Relaxed structures: Hf3S2SeTe3

In Hf3S2SeTe3, one Hf atom in 9 (next to 2 S, 1 Se and 3 Te) was replaced by Sc, Ta or Bi. All runs used one cell of 27 atoms, in which the atoms and the lattice relaxed.

Sc substituting for Hf (next to 2 S, 1 Se and 3 Te) in Hf3S2SeTe3 (Cm), 1 in 9, relaxed in r2SCAN+D3(BJ):
27
Lattice="-2.717 0 8.7639 7.4802 -5.6743 -0.0192 7.4802 5.6743 -0.0192" pbc="T T T"
S 9.215 -3.782 0.245
S 9.215 -0.001 0.245
S 9.23 3.783 0.248
Te 6.973 -1.891 2.746
Te 6.976 1.889 2.749
Hf 1.624 -1.891 2.797
Te -0.504 0.003 2.768
Hf 9.122 -0.005 2.78
Hf 1.642 1.896 2.799
Te 11.232 -1.891 2.959
Te 3.753 -0.004 3.03
Te 11.234 1.896 3.011
Te 8.613 0 5.641
Te 1.125 -1.891 5.67
Te 1.133 1.892 5.661
Hf 3.306 -3.805 5.915
Hf 3.306 0.023 5.915
Sc 3.345 3.783 5.873
S 4.972 -1.891 6.149
S 12.492 0.048 6.138
S 5.012 1.843 6.158
Se 2.911 -3.78 8.518
Se 2.911 -0.003 8.518
Se 2.937 3.783 8.508
Hf 4.817 1.91 8.639
Hf 4.817 5.656 8.639
Hf 4.841 -1.891 8.659

Sc substituting for Hf (next to 2 S, 1 Se and 3 Te) in Hf3S2SeTe3 (Cm), 1 in 9, relaxed in rVV10:
27
Lattice="-2.661 0 8.7986 7.4865 -5.7418 0.0305 7.4865 5.7418 0.0305" pbc="T T T"
S 9.249 -3.828 0.289
S 9.249 0 0.289
S 9.264 3.828 0.292
Hf 1.648 -1.914 2.821
Te 6.976 -1.914 2.828
Te -0.508 0.003 2.801
Hf 1.666 1.919 2.82
Te 6.978 1.911 2.831
Hf 9.153 -0.005 2.851
Te 11.289 -1.914 3.039
Te 3.803 -0.005 3.055
Te 11.289 1.919 3.085
Te 1.13 -1.914 5.736
Te 1.142 1.92 5.726
Te 8.628 -0.006 5.757
Sc 3.387 3.828 5.933
Hf 3.343 -3.852 5.977
Hf 3.343 0.024 5.977
S 5.031 -1.914 6.201
S 12.557 0.045 6.238
S 5.07 1.869 6.208
Se 2.944 -3.825 8.614
Se 2.944 -0.003 8.614
Se 2.971 3.828 8.597
Hf 4.919 -1.914 8.734
Hf -2.596 -0.021 8.684
Hf 4.891 1.935 8.715

Ta substituting for Hf (next to 2 S, 1 Se and 3 Te) in Hf3S2SeTe3 (Cm), 1 in 9, relaxed in r2SCAN+D3(BJ):
27
Lattice="-2.7469 0 8.6826 7.4633 -5.6616 -0.0503 7.4633 5.6616 -0.0503" pbc="T T T"
S 9.216 -3.784 0.185
S 9.216 0.01 0.185
S 9.209 3.774 0.168
Te 6.949 -1.887 2.69
Te -0.508 0 2.75
Hf 9.082 -0.003 2.711
Te 6.955 1.887 2.699
Hf 1.633 -1.887 2.753
Hf 1.619 1.891 2.761
Te 11.214 1.876 2.9
Te 11.216 -1.887 3.012
Te 3.751 0.011 2.95
Te 1.124 -1.887 5.622
Te 8.591 -0.029 5.599
Te 1.128 1.916 5.649
Hf 3.288 -3.782 5.806
Hf 3.288 0.008 5.806
Ta 3.226 3.774 5.828
S 4.969 -1.887 6.04
S 12.379 -0.064 5.98
S 4.916 1.951 6.03
Se 2.878 -3.774 8.404
Se 2.878 0 8.404
Se 2.838 3.774 8.4
Hf 4.764 1.902 8.547
Hf 4.798 -1.887 8.557
Hf -2.7 -0.014 8.597

Ta substituting for Hf (next to 2 S, 1 Se and 3 Te) in Hf3S2SeTe3 (Cm), 1 in 9, relaxed in rVV10:
27
Lattice="-2.7053 0 8.7222 7.4961 -5.7152 -0.0044 7.4961 5.7152 -0.0044" pbc="T T T"
S 9.28 -3.82 0.222
S 9.28 0.01 0.222
S 9.273 3.81 0.206
Hf 1.664 -1.905 2.771
Te 6.978 -1.905 2.774
Te -0.512 0.001 2.786
Hf 9.147 -0.004 2.774
Hf 1.651 1.909 2.778
Te 6.984 1.904 2.782
Te 3.81 0.01 2.976
Te 11.306 1.895 2.971
Te 11.309 -1.905 3.078
Te 1.132 -1.905 5.685
Te 8.631 -0.027 5.706
Te 1.135 1.932 5.71
Hf 3.336 -3.82 5.871
Hf 3.336 0.01 5.871
Ta 3.273 3.81 5.898
S 5.04 -1.905 6.092
S 12.487 -0.062 6.078
S 4.991 1.967 6.082
Se 2.918 -3.81 8.502
Se 2.918 0 8.502
Se 2.878 3.81 8.502
Hf 4.883 -1.905 8.636
Hf -2.649 -0.015 8.629
Hf 4.848 1.92 8.625

Bi substituting for Hf (next to 2 S, 1 Se and 3 Te) in Hf3S2SeTe3 (Cm), 1 in 9, relaxed in r2SCAN+D3(BJ):
27
Lattice="-2.6464 0 8.8507 7.4556 -5.7535 0.0343 7.4556 5.7535 0.0343" pbc="T T T"
S 9.17 -3.813 0.328
S 9.17 -0.023 0.328
S 9.206 3.836 0.328
Hf 1.648 -1.918 2.829
Te 6.956 -1.918 2.845
Te -0.486 -0.014 2.782
Te 6.97 1.932 2.816
Hf 9.087 -3.845 2.851
Te 11.178 -1.918 2.87
Hf 9.087 0.009 2.851
Te 3.749 0.003 3.122
Te 11.205 1.915 3.156
Te 1.179 -1.918 5.724
Te 8.572 0.139 5.731
Te 1.117 1.779 5.697
Bi 3.225 3.836 5.859
Hf 3.381 -3.818 6.054
Hf 3.381 -0.018 6.054
S 5.029 -1.918 6.314
S 5.152 1.694 6.335
S 12.608 0.224 6.37
Se 2.95 -3.834 8.655
Hf -2.57 -0.002 8.746
Se 2.95 -0.002 8.655
Se 3.032 3.836 8.7
Hf 4.863 -1.918 8.836
Hf 4.886 1.92 8.781

Bi substituting for Hf (next to 2 S, 1 Se and 3 Te) in Hf3S2SeTe3 (Cm), 1 in 9, relaxed in rVV10:
27
Lattice="-2.5863 0 8.8907 7.4645 -5.8294 0.0878 7.4645 5.8294 0.0878" pbc="T T T"
S 9.205 -3.862 0.378
S 9.205 -0.024 0.378
S 9.246 3.886 0.374
Te -0.488 -0.016 2.813
Hf 1.659 1.932 2.842
Hf 1.676 -1.943 2.854
Te 6.965 -1.943 2.937
Te 11.238 -1.943 2.935
Hf 9.123 0.011 2.929
Te 6.977 1.959 2.9
Te 3.799 0.004 3.156
Te 11.263 1.94 3.243
Te 1.191 -1.943 5.792
Te 1.115 1.788 5.764
Te 8.579 0.155 5.852
Bi 10.702 -1.943 5.999
Hf 3.429 -3.868 6.13
Hf 3.429 -0.019 6.13
S 5.094 -1.943 6.378
S 5.228 1.705 6.395
S 12.692 0.238 6.483
Se 2.991 -3.887 8.761
Hf -2.491 -0.005 8.775
Se 2.991 0.001 8.761
Se 3.081 3.886 8.806
Hf 4.948 -1.943 8.928
Hf 4.973 1.949 8.863
